Relaxed structures: CrPt7

In CrPt7, one Cr atom in 4 was replaced by Mn or Fe. All runs used one cell of 32 atoms, in which the atoms and the lattice relaxed.

CrPt7 (Fm-3m), spin-polarized, relaxed in r2SCAN+rVV10:
{"group": "Fm-3m", "cell": {"a": 7.82}, "sites": [["Cr", "4a", 0, 0, 0], ["Pt", "4b", 0, 0, 0.5], ["Pt", "24d", 0, 0.25, 0.25]]}

CrPt7 (Fm-3m), spin-polarized, relaxed in HSE03:
{"group": "Fm-3m", "cell": {"a": 7.842}, "sites": [["Cr", "4a", 0, 0, 0], ["Pt", "4b", 0, 0, 0.5], ["Pt", "24d", 0, 0.25, 0.25]]}

CrPt7 (Fm-3m), spin-polarized, relaxed in HSE06 (doubtful):
{"group": "Fm-3m", "cell": {"a": 7.842}, "sites": [["Cr", "4a", 0, 0, 0], ["Pt", "4b", 0, 0, 0.5], ["Pt", "24d", 0, 0.25, 0.25]]}

Mn substituting for Cr in CrPt7 (Fm-3m), 1 in 4, spin-polarized, relaxed in r2SCAN:
{"group": "Pm-3m", "cell": {"a": 7.853}, "sites": [["Cr", "3c", 0, 0.5, 0.5], ["Mn", "1a", 0, 0, 0], ["Pt", "1b", 0.5, 0.5, 0.5], ["Pt", "3d", 0, 0, 0.5], ["Pt", "12i", 0, 0.2506, 0.2506], ["Pt", "12j", 0.25, 0.25, 0.5]]}

Mn substituting for Cr in CrPt7 (Fm-3m), 1 in 4, spin-polarized, relaxed in PBEsol:
{"group": "Pm-3m", "cell": {"a": 7.796}, "sites": [["Cr", "3c", 0, 0.5, 0.5], ["Mn", "1a", 0, 0, 0], ["Pt", "1b", 0.5, 0.5, 0.5], ["Pt", "3d", 0, 0, 0.5], ["Pt", "12i", 0, 0.2508, 0.2508], ["Pt", "12j", 0.2501, 0.2501, 0.5]]}

Mn substituting for Cr in CrPt7 (Fm-3m), 1 in 4, spin-polarized, relaxed in HSE03 (doubtful):
{"group": "Pm-3m", "cell": {"a": 7.858}, "sites": [["Cr", "3c", 0, 0.5, 0.5], ["Mn", "1a", 0, 0, 0], ["Pt", "1b", 0.5, 0.5, 0.5], ["Pt", "3d", 0, 0, 0.5], ["Pt", "12i", 0, 0.2514, 0.2514], ["Pt", "12j", 0.2503, 0.2503, 0.5]]}

Mn substituting for Cr in CrPt7 (Fm-3m), 1 in 4, spin-polarized, relaxed in HSE06 (doubtful):
{"group": "Pm-3m", "cell": {"a": 7.854}, "sites": [["Cr", "3c", 0, 0.5, 0.5], ["Mn", "1a", 0, 0, 0], ["Pt", "1b", 0.5, 0.5, 0.5], ["Pt", "3d", 0, 0, 0.5], ["Pt", "12i", 0, 0.2514, 0.2514], ["Pt", "12j", 0.2503, 0.2503, 0.5]]}

Fe substituting for Cr in CrPt7 (Fm-3m), 1 in 4, spin-polarized, relaxed in r2SCAN:
{"group": "Pm-3m", "cell": {"a": 7.849}, "sites": [["Cr", "3c", 0, 0.5, 0.5], ["Fe", "1a", 0, 0, 0], ["Pt", "1b", 0.5, 0.5, 0.5], ["Pt", "3d", 0, 0, 0.5], ["Pt", "12i", 0, 0.2481, 0.2481], ["Pt", "12j", 0.2493, 0.2493, 0.5]]}

Fe substituting for Cr in CrPt7 (Fm-3m), 1 in 4, spin-polarized, relaxed in PBEsol:
{"group": "Pm-3m", "cell": {"a": 7.79}, "sites": [["Cr", "3c", 0, 0.5, 0.5], ["Fe", "1a", 0, 0, 0], ["Pt", "1b", 0.5, 0.5, 0.5], ["Pt", "3d", 0, 0, 0.5], ["Pt", "12i", 0, 0.2497, 0.2497], ["Pt", "12j", 0.2497, 0.2497, 0.5]]}

Fe substituting for Cr in CrPt7 (Fm-3m), 1 in 4, spin-polarized, relaxed in r2SCAN+rVV10:
{"group": "Pm-3m", "cell": {"a": 7.818}, "sites": [["Cr", "3c", 0, 0.5, 0.5], ["Fe", "1a", 0, 0, 0], ["Pt", "1b", 0.5, 0.5, 0.5], ["Pt", "3d", 0, 0, 0.5], ["Pt", "12i", 0, 0.2483, 0.2483], ["Pt", "12j", 0.2494, 0.2494, 0.5]]}

Fe substituting for Cr in CrPt7 (Fm-3m), 1 in 4, spin-polarized, relaxed in HSE03 (doubtful):
{"group": "Pm-3m", "cell": {"a": 7.845}, "sites": [["Cr", "3c", 0, 0.5, 0.5], ["Fe", "1a", 0, 0, 0], ["Pt", "1b", 0.5, 0.5, 0.5], ["Pt", "3d", 0, 0, 0.5], ["Pt", "12i", 0, 0.2471, 0.2471], ["Pt", "12j", 0.2493, 0.2493, 0.5]]}

Fe substituting for Cr in CrPt7 (Fm-3m), 1 in 4, spin-polarized, relaxed in HSE06 (doubtful):
{"group": "Pm-3m", "cell": {"a": 7.84}, "sites": [["Cr", "3c", 0, 0.5, 0.5], ["Fe", "1a", 0, 0, 0], ["Pt", "1b", 0.5, 0.5, 0.5], ["Pt", "3d", 0, 0, 0.5], ["Pt", "12i", 0, 0.247, 0.247], ["Pt", "12j", 0.2493, 0.2493, 0.5]]}
